Computed properties of Ti3NP (I4/mcm)

This crystal was modelled from Cr3NAs (I4/mcm) by replacing As by P, then replacing Cr by Ti.

Method
Structure relaxed by r2SCAN in our DFT code. Also run on that structure: the hybrid HSE06 (our DFT code). Relaxed separately: PBEsol (our DFT code) and the machine-learned potential MACE-MPA-0.

Computing times, on virtual CPUs of a shared AMD EPYC server
Method | k-points | One run
r2SCAN (our DFT code) | 8×8×8 | 55 s on 1 CPU
r2SCAN (VASP) | 8×8×8 | not given
PBEsol (our DFT code) | 8×8×8 | 48 s on 1 CPU
mBEEF (VASP) | 8×8×8 | not given
r2SCAN (our DFT code, second run) | 8×8×8 | 39 s on 1 CPU
HSE06 (our DFT code) | 8×8×8 | 58 s on 8 CPUs
MACE-MPA-0 | n/a | under 1 s on 1 CPU
PBEsol+DMFT (w2dynamics) | 8×8×8 | not given
One run is the wall time to compute the 10-atom cell from scratch, at fixed geometry with those k-points, plus any analysis of its bands, orbitals and charges, which differs between methods. DMFT's k-points and times are for primitive cells, which can have fewer atoms, and one run covers its bands and all the iterations of its loop.

A machine-learned potential finds that this structure, once disturbed, distorts and gains at least 245 meV per atom. The formation energy's elemental references include orthorhombic P. HSE06 tends to make a metal's bands too wide and its moments too large, so a GGA is often nearer to measurement. The density of states is a broadened average over interpolated bands, and can be 20% or more from the value at the Fermi level itself.

Structure
The crystal is tetragonal (I4/mcm). Its primitive cell in extended XYZ format, in Å:
10
Lattice="2.7332 -2.7332 4.3676 -2.7332 2.7332 4.3676 -2.7332 -2.7332 -4.3676" pbc="T T T"
N 0 0 0
N 0 0 4.368
Ti 0 0 2.184
Ti 0 0 6.551
Ti -0.953 -3.686 0
Ti -1.781 0.953 4.368
Ti -1.781 -0.953 0
Ti -0.953 -1.781 4.368
P 0 -2.733 2.184
P -2.733 0 2.184

Properties
Property | Method and value
Formation energy (eV/atom) | r2SCAN gives −1.273, PBEsol gives −1.280, MACE-MPA-0 gives −1.159
Volume per atom (Å³) | r2SCAN gives 13.05, PBEsol gives 12.75, MACE-MPA-0 gives 12.96
Density of states at E_F (states/eV per atom) | r2SCAN gives 0.57, HSE06 gives 0.23, PBEsol gives 0.69
Highest phonon at Γ (cm⁻¹) | PBEsol gives 681, MACE-MPA-0 gives 490

It has no band gap in r2SCAN, and the states at the Fermi level are mainly Ti d. It has none in HSE06 either. Dynamical mean-field theory (PBEsol+DMFT in w2dynamics; U = 4.6 eV and J = 0.57 eV on Ti d; a static U of 6 eV on N p and 2 eV on P p) describes the paramagnet at 600 K. Such results depend on U and J, and some true Mott insulators stay metals. The paramagnet is a Fermi liquid. It has a mass enhancement of 1.2 and no large unscreened d moment.

Stability
At 0 K, PBEsol finds it unstable, with imaginary vibration at the zone centre (down to 61i cm⁻¹).